Relaxed structures: PtPdSi2

A uniaxial stress strained PtPdSi2 along [010]. Positive strain is tensile. Indices refer to the conventional cell of the ordered crystal (Pmn21). The atoms and the rest of the lattice relaxed, so that the only stress is the imposed one.

PtPdSi2 (Pmn21), -3% uniaxial strain along [010], relaxed in r2SCAN (VASP):
{"group": "Pmn2_1", "cell": {"a": 3.597, "b": 5.416, "c": 6.063}, "sites": [["Pd", "2a", 0, 0.7518, 0.8084], ["Pt", "2a", 0, 0.2508, 0.6918], ["Si", "2a", 0, 0.4299, 0.0802], ["Si", "2a", 0, 0.9236, 0.4196]]}

PtPdSi2 (Pmn21), -3% uniaxial strain along [010], relaxed in PBEsol (VASP):
{"group": "Pmn2_1", "cell": {"a": 3.596, "b": 5.386, "c": 6.015}, "sites": [["Pd", "2a", 0, 0.7542, 0.8102], ["Pt", "2a", 0, 0.2533, 0.6899], ["Si", "2a", 0, 0.4287, 0.0826], ["Si", "2a", 0, 0.9236, 0.4173]]}

PtPdSi2 (Pmn21), -1.5% uniaxial strain along [010], relaxed in r2SCAN (VASP):
{"group": "Pmn2_1", "cell": {"a": 3.572, "b": 5.499, "c": 6.049}, "sites": [["Pd", "2a", 0, 0.7507, 0.8078], ["Pt", "2a", 0, 0.2497, 0.6923], ["Si", "2a", 0, 0.4307, 0.0791], ["Si", "2a", 0, 0.9242, 0.4208]]}

PtPdSi2 (Pmn21), -1.5% uniaxial strain along [010], relaxed in PBEsol (VASP):
{"group": "Pmn2_1", "cell": {"a": 3.568, "b": 5.469, "c": 6.002}, "sites": [["Pd", "2a", 0, 0.7536, 0.8095], ["Pt", "2a", 0, 0.2525, 0.6904], ["Si", "2a", 0, 0.4297, 0.0813], ["Si", "2a", 0, 0.9244, 0.4187]]}

PtPdSi2 (Pmn21), +1.5% uniaxial strain along [010], relaxed in r2SCAN (VASP):
{"group": "Pmn2_1", "cell": {"a": 3.523, "b": 5.667, "c": 6.021}, "sites": [["Pd", "2a", 0, 0.7492, 0.8064], ["Pt", "2a", 0, 0.2474, 0.6935], ["Si", "2a", 0, 0.4328, 0.0773], ["Si", "2a", 0, 0.9255, 0.4228]]}

PtPdSi2 (Pmn21), +1.5% uniaxial strain along [010], relaxed in PBEsol (VASP):
{"group": "Pmn2_1", "cell": {"a": 3.511, "b": 5.636, "c": 5.98}, "sites": [["Pd", "2a", 0, 0.7528, 0.8082], ["Pt", "2a", 0, 0.2511, 0.6915], ["Si", "2a", 0, 0.4323, 0.079], ["Si", "2a", 0, 0.9262, 0.4213]]}

PtPdSi2 (Pmn21), +3% uniaxial strain along [010], relaxed in r2SCAN (VASP):
{"group": "Pmn2_1", "cell": {"a": 3.496, "b": 5.751, "c": 6.009}, "sites": [["Pd", "2a", 0, 0.7485, 0.8057], ["Pt", "2a", 0, 0.246, 0.6941], ["Si", "2a", 0, 0.4339, 0.0762], ["Si", "2a", 0, 0.926, 0.424]]}

PtPdSi2 (Pmn21), +3% uniaxial strain along [010], relaxed in PBEsol (VASP):
{"group": "Pmn2_1", "cell": {"a": 3.481, "b": 5.719, "c": 5.971}, "sites": [["Pd", "2a", 0, 0.7526, 0.8074], ["Pt", "2a", 0, 0.2502, 0.6921], ["Si", "2a", 0, 0.4336, 0.0776], ["Si", "2a", 0, 0.927, 0.4228]]}

PtPdSi2 (Pmn21), +3% uniaxial strain along [010], other dimensions held, relaxed in r2SCAN (VASP):
{"group": "Pmn2_1", "cell": {"a": 3.548, "b": 5.751, "c": 6.036}, "sites": [["Pd", "2a", 0, 0.7466, 0.8052], ["Pt", "2a", 0, 0.2442, 0.6948], ["Si", "2a", 0, 0.4348, 0.0775], ["Si", "2a", 0, 0.9265, 0.4226]]}

PtPdSi2 (Pmn21), +3% uniaxial strain along [010], other dimensions held, relaxed in PBEsol (VASP):
{"group": "Pmn2_1", "cell": {"a": 3.539, "b": 5.719, "c": 5.993}, "sites": [["Pd", "2a", 0, 0.7508, 0.807], ["Pt", "2a", 0, 0.2485, 0.6928], ["Si", "2a", 0, 0.4346, 0.0794], ["Si", "2a", 0, 0.9275, 0.4208]]}
